Relaxed structures from a DFT study of interstitial Cu in SrTiO3 (Pm-3m)

They can include metastable forms and reference structures, such as a clean host or a free molecule. Learned potentials proposed many of the starting structures, and made any amorphous part.

A periodic cell (CuO36Sr12Ti12, charge +2, net moment 1 μB), relaxed in DD-RSH-CAM:
61
Lattice="3.9067 7.8133 3.9067 3.9067 3.9067 -7.8133 -3.9067 7.8133 -3.9067" pbc="T T T"
O -0.001 9.722 -9.704
Ti 1.969 9.702 -9.71
Ti 1.958 13.722 -9.717
Sr 0.006 11.725 -7.859
Sr 0.006 7.795 -7.775
Sr 3.899 7.765 -7.805
O 2.035 9.783 -7.84
O 1.909 13.662 -7.83
Ti 1.953 5.851 -5.867
O 3.934 5.855 -5.944
O 1.988 7.815 -5.88
O 3.941 9.72 -5.863
Ti -1.973 9.817 -5.925
O 0.058 9.8 -5.926
Ti 1.966 9.802 -5.884
O 2.046 11.726 -5.869
O 5.803 11.715 -5.885
Ti 1.955 13.663 -5.866
O 3.919 13.74 -5.936
O 1.909 15.613 -5.858
O 1.968 3.898 -5.845
O 0.032 5.859 -5.779
O -1.909 7.81 -5.811
O 0.038 13.598 -5.79
Sr 0.021 3.946 -3.926
O 2.071 5.853 -3.901
Cu -1.932 7.806 -3.908
Sr 0.575 7.81 -3.881
Sr 3.982 7.834 -3.906
O -1.845 9.703 -3.913
O 5.868 9.73 -3.908
O 1.989 9.793 -3.91
Sr 0.012 11.66 -3.917
Sr 3.85 11.686 -3.917
Sr 7.275 11.715 -3.943
O 2.041 13.674 -3.895
O 5.787 13.671 -3.916
O -1.905 3.918 -1.973
O 0.046 5.88 -2.019
O -1.945 7.805 -2.006
O 3.924 9.803 -1.955
O -1.912 11.694 -1.987
Ti 1.945 13.614 -2.016
O 0.008 13.693 -2.009
O 0.011 1.923 -1.892
O 1.954 3.884 -1.938
Ti 1.992 5.83 -1.925
O 2.054 7.809 -1.936
O 0.05 9.739 -1.903
Ti 5.855 9.715 -1.943
Ti 1.991 9.777 -1.906
O 1.962 11.737 -1.925
O 1.933 5.844 -0.011
Sr 0.019 7.812 -0.029
Sr 3.903 7.803 0.011
O 5.824 9.739 0.021
O 2.022 9.773 0.007
Sr 0.002 11.763 -0.003
O 1.894 13.723 0.002
Ti 1.923 5.838 1.892
Ti 1.917 9.783 1.91

A periodic cell (CuO36Sr12Ti12, charge +1), relaxed in HSE06:
61
Lattice="3.9067 7.8133 3.9067 3.9067 3.9067 -7.8133 -3.9067 7.8133 -3.9067" pbc="T T T"
O 1.917 11.7 -9.8
Cu 3.942 5.844 -7.773
Sr 0.048 7.812 -7.798
O -1.933 9.743 -7.798
O 1.962 9.804 -7.81
Sr 0.029 11.705 -7.819
O 1.988 13.66 -7.807
O 1.97 7.806 -5.859
O 0.007 9.75 -5.881
O 3.924 13.65 -5.874
O 0.011 13.659 -5.86
O 0.014 5.831 -5.819
Ti 1.974 5.851 -5.839
Ti -1.909 9.774 -5.85
Ti 1.944 9.786 -5.799
O 3.909 9.804 -5.836
O 1.94 11.714 -5.842
O 5.907 11.695 -5.8
Ti 1.976 13.662 -5.826
O 1.951 15.59 -5.822
O 3.916 17.501 -5.843
O 3.907 5.842 -5.745
Sr 0.02 3.905 -3.862
O 1.943 5.841 -3.891
Sr 0.002 7.801 -3.885
Sr 3.943 7.814 -3.917
O -1.83 9.744 -3.903
O 5.863 9.684 -3.889
O 1.937 9.756 -3.898
Sr 0.003 11.724 -3.881
Sr 3.96 11.694 -3.895
O 1.986 13.639 -3.895
O 5.773 13.654 -3.883
Ti 2.015 5.894 -1.99
O 1.974 7.806 -1.966
O 1.98 11.679 -1.952
O 5.886 11.683 -1.951
O 0.008 13.59 -1.952
Ti 2.026 13.648 -1.963
O -1.905 3.881 -1.905
O 1.946 3.897 -1.924
Ti -1.93 5.862 -1.932
O 0.008 5.902 -1.949
O 0.003 9.747 -1.908
O 3.914 9.739 -1.93
Ti 5.854 9.727 -1.897
Ti -1.895 9.761 -1.909
Ti 1.997 9.768 -1.933
O 1.952 15.58 -1.926
Sr 0.018 4.402 0.004
O 1.971 5.905 0.016
Sr 3.929 7.79 0.048
Sr 0.024 7.868 0.021
O 1.95 9.739 0.019
Sr 0.028 11.643 0.024
O 1.962 13.592 0.011
Sr 0.011 15.099 0.004
O 1.918 3.888 1.918
O 3.922 9.74 1.891
Ti 1.982 5.846 1.958
Ti 1.966 9.76 1.957

A periodic cell (CuO36Sr12Ti12, charge +1), relaxed in r2SCAN:
61
Lattice="3.9067 7.8133 3.9067 3.9067 3.9067 -7.8133 -3.9067 7.8133 -3.9067" pbc="T T T"
Ti 1.952 9.788 -9.761
O 1.974 7.801 -9.697
O -0.013 9.718 -9.693
Sr 0.023 7.808 -7.814
Sr 3.817 8.274 -7.842
O 2.019 9.882 -7.828
Sr 0.024 11.725 -7.846
Sr 3.943 11.745 -7.767
O 1.879 13.642 -7.797
Sr 3.935 15.573 -7.769
Sr 3.802 19.042 -7.828
O 0.019 9.772 -6.057
O 3.919 13.663 -5.959
Ti 1.949 5.846 -5.897
O 3.902 5.85 -5.897
O 1.941 7.812 -5.895
Ti -1.868 9.773 -5.861
O -1.944 7.788 -5.816
Ti 1.925 9.78 -5.806
O 3.89 9.761 -5.791
O 1.964 11.715 -5.803
O 5.865 11.689 -5.807
O 0.013 13.655 -5.761
Ti 1.966 13.66 -5.826
Ti 5.863 13.658 -5.83
O 1.952 15.59 -5.818
O 0.003 5.821 -5.716
Sr 0.016 3.908 -3.858
O 2.056 5.857 -3.903
Sr 0.03 7.763 -3.893
Sr 3.929 7.795 -3.928
O 5.879 9.647 -3.897
O 1.819 9.738 -3.897
O -1.529 9.767 -3.905
Sr 3.926 11.683 -3.893
Sr 0.023 11.761 -3.885
O 5.648 13.638 -3.88
O 2.066 13.659 -3.882
O 0.004 5.883 -2.033
Ti 2.001 5.873 -1.996
O -1.986 7.815 -2.033
O 3.902 9.736 -2.032
O -1.966 11.685 -1.99
O 1.961 11.681 -1.958
O 5.866 11.679 -1.954
O -0.001 13.622 -2.014
O 1.939 3.894 -1.938
O 1.97 7.803 -1.942
Ti 5.83 9.726 -1.908
Ti -1.838 9.756 -1.887
Ti 1.995 9.758 -1.917
Ti 2.001 13.658 -1.943
O 0.011 1.923 -1.79
O 0.038 9.737 -1.721
O 1.891 5.89 0.012
O 5.744 9.732 0.016
O 2.106 9.754 0.049
O 1.871 13.581 0.012
Cu 0.458 1.944 0.079
Sr 3.91 7.784 0.055
Ti 1.948 5.819 1.942

A periodic cell (CuO36Sr12Ti12, charge +1), relaxed in DD-RSH-CAM:
61
Lattice="3.9067 7.8133 3.9067 3.9067 3.9067 -7.8133 -3.9067 7.8133 -3.9067" pbc="T T T"
O 1.925 11.695 -9.792
O 1.996 7.784 -9.72
Cu 3.924 5.843 -7.779
Sr 0.051 7.817 -7.799
O -1.934 9.741 -7.799
O 1.968 9.794 -7.808
Sr 0.031 11.709 -7.822
O 1.983 13.656 -7.809
O 1.964 7.803 -5.856
Ti -1.907 9.778 -5.853
O 0.007 9.751 -5.879
O 0.01 13.66 -5.86
O 3.924 13.652 -5.875
O 0.012 5.826 -5.82
Ti 1.966 5.853 -5.826
Ti 1.945 9.787 -5.799
O 3.908 9.793 -5.835
O 1.943 11.711 -5.842
O 5.901 11.693 -5.808
Ti 1.976 13.664 -5.828
O 1.951 15.59 -5.826
O 3.913 17.511 -5.844
O 3.903 5.841 -5.748
Sr 0.022 3.904 -3.857
O 1.946 5.841 -3.889
Sr -0.001 7.806 -3.885
Sr 3.944 7.814 -3.92
O -1.835 9.745 -3.903
O 5.87 9.696 -3.889
O 1.938 9.752 -3.898
Sr 0.004 11.724 -3.882
Sr 3.963 11.695 -3.895
O 1.992 13.641 -3.898
O 5.775 13.652 -3.881
Ti 2.018 5.899 -1.986
O 1.976 7.802 -1.964
O 1.981 11.675 -1.953
O 0.006 13.602 -1.951
Ti 2.025 13.648 -1.966
O 1.953 3.892 -1.932
Ti -1.93 5.863 -1.931
O 0.006 5.889 -1.946
O 0.002 9.746 -1.913
O 3.913 9.737 -1.932
Ti 5.852 9.728 -1.895
Ti -1.899 9.763 -1.912
Ti 1.996 9.771 -1.936
O 5.881 11.682 -1.944
O 1.96 15.574 -1.929
Sr 0.023 4.395 0.008
O 1.97 5.895 0.016
Sr 0.027 7.869 0.02
O 1.951 9.741 0.016
Sr 0.029 11.646 0.023
O 1.959 13.595 0.011
Sr 0.016 15.11 0.009
Sr 3.933 7.796 0.051
O 1.927 3.886 1.928
O 3.919 9.737 1.889
Ti 1.983 5.851 1.963
Ti 1.964 9.762 1.955

A periodic cell (CuO36Sr12Ti12, charge +1), relaxed in r2SCAN:
61
Lattice="3.9067 7.8133 3.9067 3.9067 3.9067 -7.8133 -3.9067 7.8133 -3.9067" pbc="T T T"
O 1.905 11.701 -9.813
Sr 0.042 7.812 -7.797
O -1.935 9.747 -7.793
O 1.957 9.819 -7.805
Sr 0.029 11.703 -7.811
O 1.986 13.661 -7.805
O 1.982 7.808 -5.868
O 0.005 9.746 -5.879
O 3.926 13.649 -5.872
O 0.015 13.654 -5.859
O 0.019 5.834 -5.821
Ti 1.977 5.847 -5.842
Ti -1.916 9.768 -5.846
Ti 1.943 9.783 -5.804
O 3.91 9.818 -5.831
O 1.94 11.714 -5.841
O 5.915 11.695 -5.791
Ti 1.978 13.659 -5.831
O 1.952 15.59 -5.823
O 3.916 17.489 -5.84
O 3.914 5.843 -5.749
Sr 0.02 3.906 -3.869
O 1.947 5.835 -3.897
Sr 0.01 7.799 -3.886
Sr 3.938 7.815 -3.909
O -1.83 9.744 -3.898
O 5.859 9.671 -3.889
O 1.935 9.753 -3.893
Sr 0.01 11.725 -3.882
Sr 3.951 11.695 -3.891
O 1.988 13.643 -3.895
O 5.776 13.653 -3.886
O 0.012 5.916 -1.955
Ti 2.013 5.888 -1.985
O 1.974 7.807 -1.965
O 1.978 11.683 -1.95
O 5.897 11.682 -1.961
O 0.013 13.579 -1.956
Ti 2.018 13.645 -1.962
O -1.896 3.884 -1.897
O 1.937 3.9 -1.913
Ti -1.93 5.857 -1.933
O 0.006 9.748 -1.909
O 3.916 9.742 -1.93
Ti 5.856 9.725 -1.903
Ti -1.904 9.759 -1.915
Ti 1.989 9.764 -1.931
O 1.942 15.584 -1.916
Cu 0.042 1.947 0.041
Sr 0.017 4.402 0.004
O 1.976 5.918 0.011
Sr 3.93 7.789 0.04
Sr 0.021 7.871 0.017
O 1.952 9.738 0.022
Sr 0.027 11.639 0.021
O 1.966 13.581 0.01
Sr 0.012 15.108 0.004
O 1.906 3.889 1.906
O 3.922 9.739 1.896
Ti 1.981 5.845 1.963
Ti 1.969 9.755 1.962

A periodic cell (CuO36Sr12Ti12, charge +2, net moment 1 μB), relaxed in DD-RSH-CAM:
61
Lattice="3.9067 7.8133 3.9067 3.9067 3.9067 -7.8133 -3.9067 7.8133 -3.9067" pbc="T T T"
Ti 1.954 9.768 -9.762
O 1.894 11.693 -9.766
Cu 3.912 5.841 -7.803
O 2.009 5.86 -7.8
Sr 0.038 7.809 -7.819
O 1.942 9.77 -7.806
Sr 0.022 11.71 -7.845
Sr 3.905 11.768 -7.802
O 1.95 13.681 -7.822
Sr 3.896 18.975 -7.792
O 3.906 5.892 -5.902
Ti -1.895 9.787 -5.91
Ti 5.855 9.761 -5.857
O 1.973 11.716 -5.879
O 0 13.628 -5.857
O 3.924 13.682 -5.85
O 3.905 17.475 -5.852
Ti 1.896 5.844 -5.798
O 1.904 7.815 -5.83
O -0.017 9.805 -5.833
Ti 1.934 9.78 -5.813
O 3.907 9.756 -5.844
O 5.852 11.682 -5.805
Ti 1.929 13.661 -5.821
O 1.913 15.587 -5.809
Sr -0.017 3.909 -3.871
O 1.976 5.829 -3.917
Sr -0.038 7.806 -3.891
Sr 3.915 7.817 -3.927
O -1.998 9.723 -3.905
O 5.857 9.672 -3.897
O 1.951 9.788 -3.901
Sr -0.015 11.733 -3.89
Sr 3.931 11.696 -3.907
O 1.964 13.606 -3.904
O 0.003 5.921 -1.953
Ti 2.002 5.902 -1.971
O 1.999 7.801 -1.998
Ti 1.987 9.775 -1.974
O -1.935 11.706 -1.992
O 5.907 11.671 -1.964
O 0.011 13.636 -1.962
O 3.931 13.592 -1.964
Ti 1.975 13.66 -1.988
O 2.009 15.569 -1.974
O -1.888 3.877 -1.944
O 1.909 3.896 -1.932
O -0.011 9.711 -1.95
Ti 5.822 9.726 -1.921
Ti -1.894 9.771 -1.894
O 3.911 9.767 -1.947
O 1.94 11.672 -1.923
Sr 0.009 4.431 -0.019
O 1.96 5.907 0.001
Sr 3.905 7.794 0.037
O 1.967 9.716 0.022
O 5.842 9.753 0.024
Sr 0.012 11.652 0.007
O 1.966 13.626 0.001
Ti 1.907 9.763 1.909
O 3.915 9.691 2.015

A periodic cell (CuO36Sr12Ti12, charge +2, atomic moments summing to 0.9 μB), relaxed in r2SCAN:
61
Lattice="3.9067 7.8133 3.9067 3.9067 3.9067 -7.8133 -3.9067 7.8133 -3.9067" pbc="T T T"
Ti 1.953 9.753 -9.76
O 1.848 11.704 -9.83
Ti 2.004 13.662 -9.715
Cu 3.901 5.837 -7.813
Sr 0.021 7.801 -7.821
O 1.94 9.839 -7.804
Sr 0.009 11.708 -7.833
Sr 3.906 11.761 -7.805
O 1.94 13.634 -7.818
Sr 3.899 15.564 -7.82
Sr 3.91 18.996 -7.795
O 3.899 5.925 -5.898
O 1.882 7.815 -5.897
Ti -1.909 9.767 -5.908
Ti 5.855 9.758 -5.858
O -0.007 13.601 -5.851
O 3.911 13.718 -5.858
Ti 5.803 13.663 -5.908
O 1.873 15.592 -5.86
O 2.036 3.866 -5.832
Ti 1.899 5.856 -5.808
O -1.886 7.778 -5.817
O -0.021 9.834 -5.838
Ti 1.923 9.784 -5.825
O 3.895 9.752 -5.836
O 1.997 11.72 -5.817
O 5.824 11.698 -5.847
Ti 1.917 13.662 -5.826
O 3.901 17.442 -5.849
Sr -0.016 3.9 -3.879
O 1.972 5.88 -3.918
Sr -0.027 7.803 -3.894
Sr 3.913 7.815 -3.931
O 1.943 9.73 -3.904
O 5.847 9.707 -3.895
O -1.993 9.78 -3.908
Sr -0.028 11.72 -3.89
Sr 3.929 11.694 -3.912
O 5.891 13.619 -3.899
O 1.961 13.674 -3.905
O 1.928 17.524 -3.888
O 1.864 3.913 -1.969
Ti 1.978 5.877 -1.972
O 0.002 5.968 -1.96
O -0.011 9.689 -1.951
Ti 1.983 9.757 -1.979
O 3.906 9.803 -1.951
O -1.927 11.707 -1.958
O 1.905 11.684 -1.991
Ti 1.972 13.639 -1.978
O 3.923 13.569 -1.968
O 0.006 13.654 -1.97
O -1.853 3.887 -1.886
O 2.027 7.812 -1.947
Ti 5.831 9.733 -1.933
Sr -0.014 4.413 -0.016
O 1.961 5.884 -0.004
Sr 3.893 7.786 0.033
O 1.961 9.776 0.011
O 1.96 13.572 -0.002
O 3.908 9.663 1.995
